Relaxed structures: Co3RuAg6Cu6

A uniaxial stress strained Co3RuAg6Cu6 along [100]. Positive strain is tensile. Indices refer to the conventional cell of the ordered crystal (Pm). On the hexagonal axes of the simpler crystal in which Ru and Co aren't told apart, [100] is of the type <10-10>. The atoms and the rest of the lattice relaxed, so that the only stress is the imposed one.

Co3RuAg6Cu6 (Pm), -0.5% uniaxial strain along [100], spin-polarized, relaxed in PBEsol:
{"group": "Pm", "cell": {"a": 4.614, "b": 2.663, "c": 17.513, "beta": 94.79}, "sites": [["Ag", "1a", 0.2469, 0, 0.752], ["Ag", "1a", 0.4975, 0, 0.4982], ["Ag", "1a", 0.7492, 0, 0.2441], ["Ag", "1b", 0.2493, 0.5, 0.2437], ["Ag", "1b", 0.7457, 0.5, 0.7551], ["Ag", "1b", 0.9978, 0.5, 0.4994], ["Co", "1a", 0.3768, 0, 0.1153], ["Co", "1a", 0.6293, 0, 0.8867], ["Co", "1b", 0.8727, 0.5, 0.1163], ["Cu", "1a", 0.0007, 0, 0.0042], ["Cu", "1a", 0.1229, 0, 0.3712], ["Cu", "1a", 0.8697, 0, 0.6269], ["Cu", "1b", 0.3748, 0.5, 0.6262], ["Cu", "1b", 0.5106, 0.5, 0.0029], ["Cu", "1b", 0.6241, 0.5, 0.3711], ["Ru", "1b", 0.132, 0.5, 0.8869]]}

Co3RuAg6Cu6 (Pm), -0.5% uniaxial strain along [100], spin-polarized, relaxed in r2SCAN (doubtful):
{"group": "Pm", "cell": {"a": 4.63, "b": 2.698, "c": 17.79, "beta": 94.48}, "sites": [["Ag", "1a", 0.2456, 0, 0.7504], ["Ag", "1a", 0.4982, 0, 0.4984], ["Ag", "1a", 0.7513, 0, 0.2458], ["Ag", "1b", 0.2511, 0.5, 0.2456], ["Ag", "1b", 0.7449, 0.5, 0.7533], ["Ag", "1b", 0.9985, 0.5, 0.4995], ["Co", "1a", 0.3765, 0, 0.1165], ["Co", "1a", 0.6282, 0, 0.8859], ["Co", "1b", 0.8739, 0.5, 0.1165], ["Cu", "1a", 0.0017, 0, 0.0036], ["Cu", "1a", 0.1242, 0, 0.3724], ["Cu", "1a", 0.8693, 0, 0.6259], ["Cu", "1b", 0.3745, 0.5, 0.6254], ["Cu", "1b", 0.5068, 0.5, 0.0029], ["Cu", "1b", 0.625, 0.5, 0.3722], ["Ru", "1b", 0.1301, 0.5, 0.8858]]}

Co3RuAg6Cu6 (Pm), +0.5% uniaxial strain along [100], spin-polarized, relaxed in PBEsol:
{"group": "Pm", "cell": {"a": 4.661, "b": 2.652, "c": 17.484, "beta": 95.29}, "sites": [["Ag", "1a", 0.2473, 0, 0.7521], ["Ag", "1a", 0.4976, 0, 0.4982], ["Ag", "1a", 0.7491, 0, 0.2442], ["Ag", "1b", 0.2493, 0.5, 0.2437], ["Ag", "1b", 0.7459, 0.5, 0.7549], ["Ag", "1b", 0.9979, 0.5, 0.4994], ["Co", "1a", 0.3765, 0, 0.1153], ["Co", "1a", 0.6292, 0, 0.8866], ["Co", "1b", 0.8723, 0.5, 0.1164], ["Cu", "1a", 0, 0, 0.0042], ["Cu", "1a", 0.1228, 0, 0.3712], ["Cu", "1a", 0.8698, 0, 0.6267], ["Cu", "1b", 0.3751, 0.5, 0.6261], ["Cu", "1b", 0.511, 0.5, 0.0029], ["Cu", "1b", 0.6241, 0.5, 0.3712], ["Ru", "1b", 0.1322, 0.5, 0.8869]]}

Co3RuAg6Cu6 (Pm), +0.5% uniaxial strain along [100], spin-polarized, relaxed in r2SCAN (doubtful):
{"group": "Pm", "cell": {"a": 4.676, "b": 2.682, "c": 17.772, "beta": 95.09}, "sites": [["Ag", "1a", 0.2457, 0, 0.7505], ["Ag", "1a", 0.4976, 0, 0.4984], ["Ag", "1a", 0.7502, 0, 0.2459], ["Ag", "1b", 0.2501, 0.5, 0.2456], ["Ag", "1b", 0.7449, 0.5, 0.753], ["Ag", "1b", 0.9979, 0.5, 0.4995], ["Co", "1a", 0.3772, 0, 0.1164], ["Co", "1a", 0.6295, 0, 0.8858], ["Co", "1b", 0.8735, 0.5, 0.1167], ["Cu", "1a", 0.0033, 0, 0.0038], ["Cu", "1a", 0.1233, 0, 0.3724], ["Cu", "1a", 0.8691, 0, 0.6257], ["Cu", "1b", 0.3742, 0.5, 0.6254], ["Cu", "1b", 0.5088, 0.5, 0.0028], ["Cu", "1b", 0.6241, 0.5, 0.3723], ["Ru", "1b", 0.1307, 0.5, 0.8858]]}

Co3RuAg6Cu6 (Pm), +1% uniaxial strain along [100], spin-polarized, relaxed in PBEsol:
{"group": "Pm", "cell": {"a": 4.684, "b": 2.646, "c": 17.468, "beta": 95.52}, "sites": [["Ag", "1a", 0.2474, 0, 0.7521], ["Ag", "1a", 0.4976, 0, 0.4982], ["Ag", "1a", 0.749, 0, 0.2442], ["Ag", "1b", 0.2492, 0.5, 0.2438], ["Ag", "1b", 0.746, 0.5, 0.7548], ["Ag", "1b", 0.9979, 0.5, 0.4994], ["Co", "1a", 0.3764, 0, 0.1153], ["Co", "1a", 0.6292, 0, 0.8865], ["Co", "1b", 0.8721, 0.5, 0.1164], ["Cu", "1a", 0.1226, 0, 0.3712], ["Cu", "1a", 0.8699, 0, 0.6267], ["Cu", "1a", 0.9998, 0, 0.0042], ["Cu", "1b", 0.3752, 0.5, 0.6261], ["Cu", "1b", 0.5113, 0.5, 0.0029], ["Cu", "1b", 0.624, 0.5, 0.3712], ["Ru", "1b", 0.1324, 0.5, 0.8869]]}

Co3RuAg6Cu6 (Pm), +1% uniaxial strain along [100], spin-polarized, relaxed in r2SCAN:
{"group": "Pm", "cell": {"a": 4.7, "b": 2.676, "c": 17.761, "beta": 95.35}, "sites": [["Ag", "1a", 0.2458, 0, 0.7505], ["Ag", "1a", 0.4975, 0, 0.4984], ["Ag", "1a", 0.75, 0, 0.246], ["Ag", "1b", 0.2499, 0.5, 0.2457], ["Ag", "1b", 0.745, 0.5, 0.7529], ["Ag", "1b", 0.9978, 0.5, 0.4995], ["Co", "1a", 0.3772, 0, 0.1164], ["Co", "1a", 0.6295, 0, 0.8857], ["Co", "1b", 0.8736, 0.5, 0.1168], ["Cu", "1a", 0.0034, 0, 0.0037], ["Cu", "1a", 0.1231, 0, 0.3725], ["Cu", "1a", 0.8691, 0, 0.6257], ["Cu", "1b", 0.3741, 0.5, 0.6254], ["Cu", "1b", 0.5092, 0.5, 0.0028], ["Cu", "1b", 0.624, 0.5, 0.3723], ["Ru", "1b", 0.1309, 0.5, 0.8858]]}

Co3RuAg6Cu6 (Pm), +1% uniaxial strain along [100], other dimensions held, spin-polarized, relaxed in PBEsol:
{"group": "Pm", "cell": {"a": 4.684, "b": 2.658, "c": 17.5, "beta": 95.1}, "sites": [["Ag", "1a", 0.2482, 0, 0.752], ["Ag", "1a", 0.4975, 0, 0.4982], ["Ag", "1a", 0.7481, 0, 0.2442], ["Ag", "1b", 0.2482, 0.5, 0.2437], ["Ag", "1b", 0.7469, 0.5, 0.755], ["Ag", "1b", 0.9978, 0.5, 0.4994], ["Co", "1a", 0.376, 0, 0.1152], ["Co", "1a", 0.6299, 0, 0.8866], ["Co", "1b", 0.8712, 0.5, 0.1163], ["Cu", "1a", 0.1221, 0, 0.3712], ["Cu", "1a", 0.8701, 0, 0.6268], ["Cu", "1a", 0, 0, 0.0042], ["Cu", "1b", 0.3758, 0.5, 0.6261], ["Cu", "1b", 0.5112, 0.5, 0.0028], ["Cu", "1b", 0.6235, 0.5, 0.3712], ["Ru", "1b", 0.1334, 0.5, 0.887]]}

Co3RuAg6Cu6 (Pm), +1% uniaxial strain along [100], other dimensions held, spin-polarized, relaxed in r2SCAN (doubtful):
{"group": "Pm", "cell": {"a": 4.7, "b": 2.691, "c": 17.779, "beta": 94.82}, "sites": [["Ag", "1a", 0.2462, 0, 0.7505], ["Ag", "1a", 0.4985, 0, 0.4985], ["Ag", "1a", 0.7511, 0, 0.246], ["Ag", "1b", 0.2508, 0.5, 0.2457], ["Ag", "1b", 0.7456, 0.5, 0.753], ["Ag", "1b", 0.9988, 0.5, 0.4995], ["Co", "1a", 0.376, 0, 0.1166], ["Co", "1a", 0.6284, 0, 0.8857], ["Co", "1b", 0.8732, 0.5, 0.1165], ["Cu", "1a", 0.0007, 0, 0.0035], ["Cu", "1a", 0.1244, 0, 0.3725], ["Cu", "1a", 0.8697, 0, 0.6257], ["Cu", "1b", 0.3749, 0.5, 0.6254], ["Cu", "1b", 0.5064, 0.5, 0.0028], ["Cu", "1b", 0.6249, 0.5, 0.3723], ["Ru", "1b", 0.1301, 0.5, 0.8858]]}
